Computed properties of Ge3Si2C (Cm)

The starting structure is that of Si (Fd-3m), with 1/2 of the Si replaced by Ge and 1/6 of the Si replaced by C in one ordered arrangement.

How was it computed?
Structure relaxed by PBEsol in the program GPAW.

Computing times, on virtual CPUs of a shared server
Method | k-points | One run
PBEsol (GPAW) | 10×7×10 | 3.7 min on 2 CPUs
r2SCAN (VASP) | 10×7×10 | not given
One run is the wall time to compute the 6-atom cell from scratch, at fixed geometry with those k-points, plus any analysis of its bands, orbitals and charges, which differs between methods.

The density of states is a broadened average over interpolated bands, and can be 20% or more from the value at the Fermi level itself. The formation energy's elemental references include diamond-cubic C.

Where are the atoms?
Monoclinic, Cm (No. 8), with a = 12.212 Å, b = 3.620 Å, c = 5.224 Å, β = 115.0°
C 2a (0.1710, 0, 0.927)
Si 2a (0.6688, 0, 0.106), 2a (0.3089, 0, 0.846)
Ge 2a (0.5035, 0, 0.238), 2a (0.8259, 0, 0.576), 2a (0.0221, 0, 0.556)

What is known of its stability?
In PBEsol it is unstable against its elements.

What does the calculation predict?
Property | PBEsol
Formation energy (eV/atom) | 0.215
Volume per atom (Å³) | 17.44
Density of states at E_F (states/eV per atom) | 0.09

It has no band gap in PBEsol. The machine-learned potential MACE-MPA-0 has no result, as it relaxes the parent to another structure.